Relaxed structures: RbCoCl3

Films of RbCoCl3 with (11-20) faces were cut to different thicknesses. Each has the bulk's composition, and bare surfaces. The in-plane lattice was held at the bulk's, and all atoms relaxed.

RbCoCl3 (P63/mmc), spin-polarized, relaxed in HSE06:
{"group": "P6_3/mmc", "cell": {"a": 7.127, "c": 6.04}, "sites": [["Cl", "6h", 0.1569, 0.3138, 0.25], ["Co", "2a", 0, 0, 0], ["Rb", "2d", "1/3", "2/3", 0.75]]}

RbCoCl3 (P63/mmc), spin-polarized, relaxed in r2SCAN:
{"group": "P6_3/mmc", "cell": {"a": 7.029, "c": 5.946}, "sites": [["Cl", "6h", 0.1591, 0.3183, 0.25], ["Co", "2a", 0, 0, 0], ["Rb", "2d", "1/3", "2/3", 0.75]]}

The (11-20) surface of RbCoCl3 (P63/mmc), 6.9 Å film, spin-polarized, relaxed in HSE06:
20
Lattice="12.3456 0 0 0 6.0406 0 0 0 19.759" pbc="T T F"
Cl 7.193 1.51 6.625
Cl 5.153 4.53 6.625
Co 6.173 0 8.162
Cl 4.213 1.51 8.202
Co 6.173 3.02 8.162
Cl 8.132 4.53 8.202
Rb 9.985 1.51 8.346
Rb 2.361 4.53 8.346
Cl 0.891 1.51 9.768
Cl 11.455 4.53 9.768
Cl 7.063 1.51 9.991
Cl 5.282 4.53 9.991
Rb 3.812 1.51 11.413
Rb 8.534 4.53 11.413
Co 0 0 11.597
Cl 10.386 1.51 11.557
Co 0 3.02 11.597
Cl 1.959 4.53 11.557
Cl 1.02 1.51 13.134
Cl 11.325 4.53 13.134

The (11-20) surface of RbCoCl3 (P63/mmc), 6.9 Å film, spin-polarized, relaxed in PBEsol:
20
Lattice="11.9861 0 0 0 5.7498 0 0 0 19.759" pbc="T T F"
Cl 6.975 1.437 6.672
Cl 5.011 4.312 6.672
Co 5.993 0 8.194
Cl 4.049 1.437 8.197
Co 5.993 2.875 8.194
Cl 7.937 4.312 8.197
Rb 9.723 1.437 8.394
Rb 2.263 4.312 8.394
Cl 0.872 1.437 9.774
Cl 11.114 4.312 9.774
Cl 6.865 1.437 9.985
Cl 5.121 4.312 9.985
Rb 3.73 1.437 11.365
Rb 8.256 4.312 11.365
Co 0 0 11.565
Cl 10.042 1.437 11.562
Co 0 2.875 11.565
Cl 1.944 4.312 11.562
Cl 0.982 1.437 13.087
Cl 11.004 4.312 13.087

The (11-20) surface of RbCoCl3 (P63/mmc), 6.9 Å film, spin-polarized, relaxed in r2SCAN:
20
Lattice="12.1755 0 0 0 5.9465 0 0 0 19.759" pbc="T T F"
Cl 7.102 1.487 6.615
Cl 5.073 4.46 6.615
Co 6.088 0 8.151
Cl 4.114 1.487 8.177
Co 6.088 2.973 8.151
Cl 8.061 4.46 8.177
Rb 9.876 1.487 8.369
Rb 2.3 4.46 8.369
Cl 0.9 1.487 9.792
Cl 11.275 4.46 9.792
Cl 6.988 1.487 9.967
Cl 5.188 4.46 9.967
Rb 3.788 1.487 11.39
Rb 8.387 4.46 11.39
Co 0 0 11.608
Cl 10.202 1.487 11.582
Co 0 2.973 11.608
Cl 1.974 4.46 11.582
Cl 1.014 1.487 13.144
Cl 11.161 4.46 13.144

The (11-20) surface of RbCoCl3 (P63/mmc), 10.4 Å film, spin-polarized, relaxed in HSE06:
30
Lattice="12.3456 0 0 0 6.0406 0 0 0 23.2198" pbc="T T F"
Cl 7.178 1.51 6.449
Cl 5.168 4.53 6.449
Co 6.173 0 7.999
Co 6.173 3.02 7.999
Cl 4.194 1.51 8.126
Cl 8.152 4.53 8.126
Rb 9.902 1.51 8.293
Rb 2.443 4.53 8.293
Cl 7.089 1.51 9.781
Cl 5.257 4.53 9.781
Cl 0.914 1.51 9.904
Cl 11.431 4.53 9.904
Co 0 0 11.61
Rb 4.249 1.51 11.61
Cl 10.405 1.51 11.61
Co 0 3.02 11.61
Cl 1.941 4.53 11.61
Rb 8.097 4.53 11.61
Cl 0.914 1.51 13.316
Cl 11.431 4.53 13.316
Cl 7.089 1.51 13.439
Cl 5.257 4.53 13.439
Rb 9.902 1.51 14.927
Rb 2.443 4.53 14.927
Cl 4.194 1.51 15.094
Cl 8.152 4.53 15.094
Co 6.173 0 15.221
Co 6.173 3.02 15.221
Cl 7.178 1.51 16.771
Cl 5.168 4.53 16.771

The (11-20) surface of RbCoCl3 (P63/mmc), 10.4 Å film, spin-polarized, relaxed in PBEsol:
30
Lattice="11.9861 0 0 0 5.7498 0 0 0 23.2198" pbc="T T F"
Cl 6.972 1.437 6.574
Cl 5.014 4.312 6.574
Co 5.993 0 8.109
Co 5.993 2.875 8.109
Cl 4.049 1.437 8.174
Cl 7.937 4.312 8.174
Rb 9.707 1.437 8.407
Rb 2.279 4.312 8.407
Cl 6.882 1.437 9.843
Cl 5.104 4.312 9.843
Cl 0.923 1.437 9.913
Cl 11.063 4.312 9.913
Co 0 0 11.61
Rb 4.017 1.437 11.61
Cl 10.071 1.437 11.61
Co 0 2.875 11.61
Cl 1.915 4.312 11.61
Rb 7.97 4.312 11.61
Cl 0.923 1.437 13.307
Cl 11.063 4.312 13.307
Cl 6.882 1.437 13.377
Cl 5.104 4.312 13.377
Rb 9.707 1.437 14.812
Rb 2.279 4.312 14.812
Cl 4.049 1.437 15.046
Cl 7.937 4.312 15.046
Co 5.993 0 15.111
Co 5.993 2.875 15.111
Cl 6.972 1.437 16.646
Cl 5.014 4.312 16.646

The (11-20) surface of RbCoCl3 (P63/mmc), 10.4 Å film, spin-polarized, relaxed in r2SCAN:
30
Lattice="12.1755 0 0 0 5.9465 0 0 0 23.2198" pbc="T T F"
Cl 7.085 1.487 6.505
Cl 5.091 4.46 6.505
Co 6.088 0 8.06
Co 6.088 2.973 8.06
Cl 4.09 1.487 8.155
Cl 8.086 4.46 8.155
Rb 9.812 1.487 8.316
Rb 2.363 4.46 8.316
Cl 7.007 1.487 9.823
Cl 5.169 4.46 9.823
Cl 0.915 1.487 9.908
Cl 11.261 4.46 9.908
Co 0 0 11.61
Rb 4.142 1.487 11.61
Cl 10.231 1.487 11.61
Co 0 2.973 11.61
Cl 1.945 4.46 11.61
Rb 8.034 4.46 11.61
Cl 0.915 1.487 13.312
Cl 11.261 4.46 13.312
Cl 7.007 1.487 13.397
Cl 5.169 4.46 13.397
Rb 9.812 1.487 14.904
Rb 2.363 4.46 14.904
Cl 4.09 1.487 15.064
Cl 8.086 4.46 15.064
Co 6.088 0 15.16
Co 6.088 2.973 15.16
Cl 7.085 1.487 16.715
Cl 5.091 4.46 16.715

The (11-20) surface of RbCoCl3 (P63/mmc), 13.8 Å film, spin-polarized, relaxed in HSE06:
40
Lattice="12.3456 0 0 0 6.0406 0 0 0 26.6806" pbc="T T F"
Cl 7.172 1.51 6.468
Cl 5.174 4.53 6.468
Co 6.173 0 8.024
Co 6.173 3.02 8.024
Cl 4.206 1.51 8.142
Cl 8.14 4.53 8.142
Rb 9.915 1.51 8.241
Rb 2.431 4.53 8.241
Cl 0.881 1.51 9.714
Cl 11.464 4.53 9.714
Cl 7.092 1.51 9.814
Cl 5.253 4.53 9.814
Co 0 0 11.445
Co 0 3.02 11.445
Cl 10.404 1.51 11.509
Cl 1.941 4.53 11.509
Rb 4.187 1.51 11.573
Rb 8.159 4.53 11.573
Cl 0.978 1.51 13.096
Cl 11.368 4.53 13.096
Cl 7.151 1.51 13.585
Cl 5.195 4.53 13.585
Rb 10.36 1.51 15.107
Rb 1.986 4.53 15.107
Co 6.173 0 15.235
Cl 4.232 1.51 15.171
Co 6.173 3.02 15.235
Cl 8.114 4.53 15.171
Cl 0.919 1.51 16.867
Cl 11.426 4.53 16.867
Cl 7.054 1.51 16.966
Cl 5.291 4.53 16.966
Rb 3.742 1.51 18.439
Rb 8.604 4.53 18.439
Cl 10.379 1.51 18.539
Cl 1.967 4.53 18.539
Co 0 0 18.657
Co 0 3.02 18.657
Cl 0.999 1.51 20.212
Cl 11.347 4.53 20.212

The (11-20) surface of RbCoCl3 (P63/mmc), 13.8 Å film, spin-polarized, relaxed in PBEsol:
40
Lattice="11.9861 0 0 0 5.7498 0 0 0 26.6806" pbc="T T F"
Cl 6.964 1.437 6.617
Cl 5.022 4.312 6.617
Co 5.993 0 8.16
Cl 4.059 1.437 8.22
Co 5.993 2.875 8.16
Cl 7.927 4.312 8.22
Rb 9.704 1.437 8.402
Rb 2.282 4.312 8.402
Cl 0.912 1.437 9.821
Cl 11.074 4.312 9.821
Cl 6.885 1.437 9.894
Cl 5.101 4.312 9.894
Co 0 0 11.527
Co 0 2.875 11.527
Cl 10.074 1.437 11.583
Cl 1.912 4.312 11.583
Rb 4.018 1.437 11.652
Rb 7.968 4.312 11.652
Cl 0.962 1.437 13.164
Cl 11.024 4.312 13.164
Cl 6.955 1.437 13.517
Cl 5.031 4.312 13.517
Rb 10.011 1.437 15.029
Rb 1.975 4.312 15.029
Cl 4.081 1.437 15.097
Cl 7.905 4.312 15.097
Co 5.993 0 15.154
Co 5.993 2.875 15.154
Cl 0.892 1.437 16.786
Cl 11.094 4.312 16.786
Cl 6.905 1.437 16.86
Cl 5.081 4.312 16.86
Rb 3.711 1.437 18.278
Rb 8.275 4.312 18.278
Co 0 0 18.52
Cl 10.052 1.437 18.461
Co 0 2.875 18.52
Cl 1.934 4.312 18.461
Cl 0.971 1.437 20.064
Cl 11.015 4.312 20.064

The (11-20) surface of RbCoCl3 (P63/mmc), 13.8 Å film, spin-polarized, relaxed in r2SCAN:
40
Lattice="12.1755 0 0 0 5.9465 0 0 0 26.6806" pbc="T T F"
Cl 7.085 1.487 6.528
Cl 5.091 4.46 6.528
Co 6.088 0 8.083
Co 6.088 2.973 8.083
Cl 4.102 1.487 8.171
Cl 8.074 4.46 8.171
Rb 9.824 1.487 8.3
Rb 2.351 4.46 8.3
Cl 0.893 1.487 9.789
Cl 11.283 4.46 9.789
Cl 7.01 1.487 9.856
Cl 5.166 4.46 9.856
Co 0 0 11.513
Co 0 2.973 11.513
Rb 4.099 1.487 11.577
Cl 10.23 1.487 11.568
Cl 1.946 4.46 11.568
Rb 8.076 4.46 11.577
Cl 0.969 1.487 13.164
Cl 11.206 4.46 13.164
Cl 7.057 1.487 13.517
Cl 5.118 4.46 13.517
Cl 4.142 1.487 15.113
Rb 10.187 1.487 15.104
Rb 1.989 4.46 15.104
Cl 8.034 4.46 15.113
Co 6.088 0 15.167
Co 6.088 2.973 15.167
Cl 0.922 1.487 16.824
Cl 11.253 4.46 16.824
Cl 6.98 1.487 16.892
Cl 5.195 4.46 16.892
Rb 3.736 1.487 18.381
Rb 8.439 4.46 18.381
Cl 10.189 1.487 18.51
Cl 1.986 4.46 18.51
Co 0 0 18.597
Co 0 2.973 18.597
Cl 0.997 1.487 20.153
Cl 11.179 4.46 20.153
